Computed properties of Au5Ag2Cu (I4/mmm)

The starting structure is a calculated one from the Alexandria database (agm005900225).

The geometry is from r2SCAN (our DFT code, 500 eV cutoff) under symmetry constraints. Values from PBEsol (our DFT code) and the machine-learned potential PET-OMAD-S follow a separate relaxation.

Computing times, on virtual CPUs of a shared AMD EPYC server
Method | k-points | One run
r2SCAN (our DFT code) | 9×9×9 | 88 s on 1 CPU
r2SCAN (VASP) | 9×9×9 | not given
PBEsol (our DFT code) | 9×9×9 | 2.4 min on 1 CPU
HSE06 (our DFT code) | 9×9×9 | 47 s on 16 CPUs
HISS (our DFT code) | 9×9×9 | 54 s on 16 CPUs
PET-OMAD-S | n/a | under 1 s on 1 CPU
One run is the wall time to compute the 8-atom cell from scratch, at fixed geometry with those k-points, plus any analysis of its bands, orbitals and charges, which differs between methods.

The density of states is a broadened average over interpolated bands, and can be 20% or more from the value at the Fermi level itself.

Property | Method and value
Formation energy (eV/atom) | r2SCAN gives −0.050, PBEsol gives −0.041, PET-OMAD-S gives −0.037
Volume per atom (Å³) | r2SCAN gives 16.74, PBEsol gives 16.24, PET-OMAD-S gives 16.21
Bulk modulus (GPa) | PBEsol gives 158, PET-OMAD-S gives 144
Density of states at E_F (states/eV per atom) | r2SCAN gives 0.23, PBEsol gives 0.24
Shear modulus (GPa) | PBEsol gives 30, PET-OMAD-S gives 33
Debye temperature from elasticity (K) | PBEsol gives 182, PET-OMAD-S gives 189
Highest phonon at Γ (cm⁻¹) | PBEsol gives 167, PET-OMAD-S gives 160

It has no band gap in r2SCAN. It has none in HSE06 or HISS either. With 12×12×12 k-points in place of 9×9×9, r2SCAN gives a density of states at E_F of 0.27 states/eV per atom.

At 0 K, PBEsol finds no imaginary vibration at the zone centre.

Tetragonal, I4/mmm (No. 139), with a = 4.045 Å, c = 16.366 Å
Cu 2a (0, 0, 0)
Ag 4e (0, 0, 0.2507)
Au 2b (0, 0, 1/2), 8g (0, 1/2, 0.1212)